Relaxed structures: InAl3AsSb3

In InAl3AsSb3, every Sb atom was replaced by P or Bi. Each began in the structure of InAl3AsSb3, and the atoms and the lattice relaxed within its symmetry.

InAl3AsBi3 (Amm2), relaxed in PBEsol:
{"group": "Amm2", "cell": {"a": 4.456, "b": 8.845, "c": 12.546}, "sites": [["Al", "2a", 0, 0, 0.5023], ["Al", "4e", 0.5, 0.2335, 0.2438], ["As", "2b", 0.5, 0, 0.1316], ["Bi", "2b", 0.5, 0, 0.6278], ["Bi", "4d", 0, 0.2413, 0.3701], ["In", "2a", 0, 0, 0.0106]]}

InAl3AsBi3 (Amm2), relaxed in r2SCAN+D3(BJ):
{"group": "Amm2", "cell": {"a": 4.445, "b": 8.819, "c": 12.529}, "sites": [["Al", "2a", 0, 0, 0.5017], ["Al", "4e", 0.5, 0.234, 0.2439], ["As", "2b", 0.5, 0, 0.1325], ["Bi", "2b", 0.5, 0, 0.6271], ["Bi", "4d", 0, 0.2416, 0.3699], ["In", "2a", 0, 0, 0.0111]]}

InAl3AsBi3 (Amm2), held on the lattice of InAl3AsSb3, relaxed in r2SCAN:
{"group": "Amm2", "cell": {"a": 4.36, "b": 8.682, "c": 12.3}, "sites": [["Al", "2a", 0, 0, 0.5022], ["Al", "4e", 0.5, 0.2341, 0.2436], ["As", "2b", 0.5, 0, 0.1321], ["Bi", "2b", 0.5, 0, 0.6282], ["Bi", "4d", 0, 0.2413, 0.37], ["In", "2a", 0, 0, 0.0103]]}

InAl3AsBi3 (Amm2), held on the lattice of InAl3AsSb3, relaxed in PBEsol:
{"group": "Amm2", "cell": {"a": 4.347, "b": 8.656, "c": 12.248}, "sites": [["Al", "2a", 0, 0, 0.5035], ["Al", "4e", 0.5, 0.2328, 0.2435], ["As", "2b", 0.5, 0, 0.1303], ["Bi", "2b", 0.5, 0, 0.6297], ["Bi", "4d", 0, 0.2406, 0.37], ["In", "2a", 0, 0, 0.0095]]}
